Relaxed structures: CoCuAl2

In CoCuAl2, every Cu atom was replaced by Ag or Au. Each began in the structure of CoCuAl2, and the atoms and the lattice relaxed within its symmetry.

CoAgAl2 (Fm-3m), relaxed in PBE (GPAW):
{"group": "Fm-3m", "cell": {"a": 6.078}, "sites": [["Ag", "4b", 0, 0, 0.5], ["Al", "8c", 0.25, 0.25, 0.25], ["Co", "4a", 0, 0, 0]]}

CoAuAl2 (Fm-3m), unstable to distortion according to a learned potential, relaxed in PBE (GPAW):
{"group": "Fm-3m", "cell": {"a": 6.085}, "sites": [["Al", "8c", 0.25, 0.25, 0.25], ["Au", "4b", 0, 0, 0.5], ["Co", "4a", 0, 0, 0]]}

CoAuAl2 (Fm-3m), unstable to distortion according to a learned potential, relaxed in r2SCAN (our DFT code):
{"group": "Fm-3m", "cell": {"a": 6.017}, "sites": [["Al", "8c", 0.25, 0.25, 0.25], ["Au", "4b", 0, 0, 0.5], ["Co", "4a", 0, 0, 0]]}

CoAuAl2 (Fm-3m), held on the lattice of CoCuAl2, spin-polarized, relaxed in PBEsol (our DFT code):
{"group": "Fm-3m", "cell": {"a": 5.774}, "sites": [["Al", "8c", 0.25, 0.25, 0.25], ["Au", "4b", 0, 0, 0.5], ["Co", "4a", 0, 0, 0]]}

CoAuAl2 (Fm-3m), held on the lattice of CoCuAl2, spin-polarized, relaxed in PBE (GPAW):
{"group": "Fm-3m", "cell": {"a": 5.846}, "sites": [["Al", "8c", 0.25, 0.25, 0.25], ["Au", "4b", 0, 0, 0.5], ["Co", "4a", 0, 0, 0]]}

CoAuAl2 (Fm-3m), held on the lattice of CoCuAl2, spin-polarized, relaxed in r2SCAN (our DFT code) (doubtful):
{"group": "Fm-3m", "cell": {"a": 5.778}, "sites": [["Al", "8c", 0.25, 0.25, 0.25], ["Au", "4b", 0, 0, 0.5], ["Co", "4a", 0, 0, 0]]}
